Relaxed structures: Cs4K2SbP

A uniaxial stress strained Cs4K2SbP along [0001]. Positive strain is tensile. The atoms and the rest of the lattice relaxed, so that the only stress is the imposed one.

Cs4K2SbP (P-6m2), relaxed in HSE06 (VASP):
{"group": "P-6m2", "cell": {"a": 6.076, "c": 11.757}, "sites": [["Cs", "2g", 0, 0, 0.1594], ["Cs", "2i", "2/3", "1/3", 0.3266], ["K", "1c", "1/3", "2/3", 0], ["K", "1d", "1/3", "2/3", 0.5], ["P", "1e", "2/3", "1/3", 0], ["Sb", "1b", 0, 0, 0.5]]}

Cs4K2SbP (P-6m2), relaxed in r2SCAN (VASP):
{"group": "P-6m2", "cell": {"a": 6.057, "c": 11.757}, "sites": [["Cs", "2g", 0, 0, 0.1593], ["Cs", "2i", "2/3", "1/3", 0.3265], ["K", "1c", "1/3", "2/3", 0], ["K", "1d", "1/3", "2/3", 0.5], ["P", "1e", "2/3", "1/3", 0], ["Sb", "1b", 0, 0, 0.5]]}

Cs4K2SbP (P-6m2), relaxed in SCAN (VASP):
{"group": "P-6m2", "cell": {"a": 6.044, "c": 11.712}, "sites": [["Cs", "2g", 0, 0, 0.1596], ["Cs", "2i", "2/3", "1/3", 0.3255], ["K", "1c", "1/3", "2/3", 0], ["K", "1d", "1/3", "2/3", 0.5], ["P", "1e", "2/3", "1/3", 0], ["Sb", "1b", 0, 0, 0.5]]}

Cs4K2SbP (P-6m2), -1% uniaxial strain along [0001], relaxed in HSE06 (VASP):
{"group": "P-6m2", "cell": {"a": 6.089, "c": 11.64}, "sites": [["Cs", "2g", 0, 0, 0.16], ["Cs", "2i", "2/3", "1/3", 0.3261], ["K", "1c", "1/3", "2/3", 0], ["K", "1d", "1/3", "2/3", 0.5], ["P", "1e", "2/3", "1/3", 0], ["Sb", "1b", 0, 0, 0.5]]}

Cs4K2SbP (P-6m2), -1% uniaxial strain along [0001], relaxed in PBEsol (VASP):
{"group": "P-6m2", "cell": {"a": 5.985, "c": 11.38}, "sites": [["Cs", "2g", 0, 0, 0.1606], ["Cs", "2i", "2/3", "1/3", 0.3255], ["K", "1c", "1/3", "2/3", 0], ["K", "1d", "1/3", "2/3", 0.5], ["P", "1e", "2/3", "1/3", 0], ["Sb", "1b", 0, 0, 0.5]]}

Cs4K2SbP (P-6m2), -1% uniaxial strain along [0001], relaxed in r2SCAN (VASP):
{"group": "P-6m2", "cell": {"a": 6.069, "c": 11.639}, "sites": [["Cs", "2g", 0, 0, 0.1599], ["Cs", "2i", "2/3", "1/3", 0.326], ["K", "1c", "1/3", "2/3", 0], ["K", "1d", "1/3", "2/3", 0.5], ["P", "1e", "2/3", "1/3", 0], ["Sb", "1b", 0, 0, 0.5]]}

Cs4K2SbP (P-6m2), +1% uniaxial strain along [0001], relaxed in HSE06 (VASP):
{"group": "P-6m2", "cell": {"a": 6.063, "c": 11.875}, "sites": [["Cs", "2g", 0, 0, 0.1586], ["Cs", "2i", "2/3", "1/3", 0.3274], ["K", "1c", "1/3", "2/3", 0], ["K", "1d", "1/3", "2/3", 0.5], ["P", "1e", "2/3", "1/3", 0], ["Sb", "1b", 0, 0, 0.5]]}

Cs4K2SbP (P-6m2), +1% uniaxial strain along [0001], relaxed in PBEsol (VASP):
{"group": "P-6m2", "cell": {"a": 5.962, "c": 11.61}, "sites": [["Cs", "2g", 0, 0, 0.1594], ["Cs", "2i", "2/3", "1/3", 0.3266], ["K", "1c", "1/3", "2/3", 0], ["K", "1d", "1/3", "2/3", 0.5], ["P", "1e", "2/3", "1/3", 0], ["Sb", "1b", 0, 0, 0.5]]}

Cs4K2SbP (P-6m2), +1% uniaxial strain along [0001], relaxed in r2SCAN (VASP):
{"group": "P-6m2", "cell": {"a": 6.045, "c": 11.874}, "sites": [["Cs", "2g", 0, 0, 0.1586], ["Cs", "2i", "2/3", "1/3", 0.3271], ["K", "1c", "1/3", "2/3", 0], ["K", "1d", "1/3", "2/3", 0.5], ["P", "1e", "2/3", "1/3", 0], ["Sb", "1b", 0, 0, 0.5]]}

Cs4K2SbP (P-6m2), +2% uniaxial strain along [0001], relaxed in HSE06 (VASP):
{"group": "P-6m2", "cell": {"a": 6.05, "c": 11.993}, "sites": [["Cs", "2g", 0, 0, 0.1579], ["Cs", "2i", "2/3", "1/3", 0.3283], ["K", "1c", "1/3", "2/3", 0], ["K", "1d", "1/3", "2/3", 0.5], ["P", "1e", "2/3", "1/3", 0], ["Sb", "1b", 0, 0, 0.5]]}

Cs4K2SbP (P-6m2), +2% uniaxial strain along [0001], relaxed in PBEsol (VASP):
{"group": "P-6m2", "cell": {"a": 5.95, "c": 11.725}, "sites": [["Cs", "2g", 0, 0, 0.1588], ["Cs", "2i", "2/3", "1/3", 0.3273], ["K", "1c", "1/3", "2/3", 0], ["K", "1d", "1/3", "2/3", 0.5], ["P", "1e", "2/3", "1/3", 0], ["Sb", "1b", 0, 0, 0.5]]}

Cs4K2SbP (P-6m2), +2% uniaxial strain along [0001], relaxed in r2SCAN (VASP):
{"group": "P-6m2", "cell": {"a": 6.033, "c": 11.992}, "sites": [["Cs", "2g", 0, 0, 0.1579], ["Cs", "2i", "2/3", "1/3", 0.3278], ["K", "1c", "1/3", "2/3", 0], ["K", "1d", "1/3", "2/3", 0.5], ["P", "1e", "2/3", "1/3", 0], ["Sb", "1b", 0, 0, 0.5]]}

Cs4K2SbP (P-6m2), +2% uniaxial strain along [0001], relaxed in SCAN (VASP):
{"group": "P-6m2", "cell": {"a": 6.021, "c": 11.947}, "sites": [["Cs", "2g", 0, 0, 0.1581], ["Cs", "2i", "2/3", "1/3", 0.3274], ["K", "1c", "1/3", "2/3", 0], ["K", "1d", "1/3", "2/3", 0.5], ["P", "1e", "2/3", "1/3", 0], ["Sb", "1b", 0, 0, 0.5]]}

Cs4K2SbP (P-6m2), +2% uniaxial strain along [0001], other dimensions held, relaxed in HSE06 (VASP):
{"group": "P-6m2", "cell": {"a": 6.076, "c": 11.993}, "sites": [["Cs", "2g", 0, 0, 0.158], ["Cs", "2i", "2/3", "1/3", 0.3282], ["K", "1c", "1/3", "2/3", 0], ["K", "1d", "1/3", "2/3", 0.5], ["P", "1e", "2/3", "1/3", 0], ["Sb", "1b", 0, 0, 0.5]]}

Cs4K2SbP (P-6m2), +2% uniaxial strain along [0001], other dimensions held, relaxed in PBEsol (VASP):
{"group": "P-6m2", "cell": {"a": 5.974, "c": 11.725}, "sites": [["Cs", "2g", 0, 0, 0.159], ["Cs", "2i", "2/3", "1/3", 0.3272], ["K", "1c", "1/3", "2/3", 0], ["K", "1d", "1/3", "2/3", 0.5], ["P", "1e", "2/3", "1/3", 0], ["Sb", "1b", 0, 0, 0.5]]}

Cs4K2SbP (P-6m2), +2% uniaxial strain along [0001], other dimensions held, relaxed in r2SCAN (VASP):
{"group": "P-6m2", "cell": {"a": 6.057, "c": 11.992}, "sites": [["Cs", "2g", 0, 0, 0.1581], ["Cs", "2i", "2/3", "1/3", 0.3277], ["K", "1c", "1/3", "2/3", 0], ["K", "1d", "1/3", "2/3", 0.5], ["P", "1e", "2/3", "1/3", 0], ["Sb", "1b", 0, 0, 0.5]]}
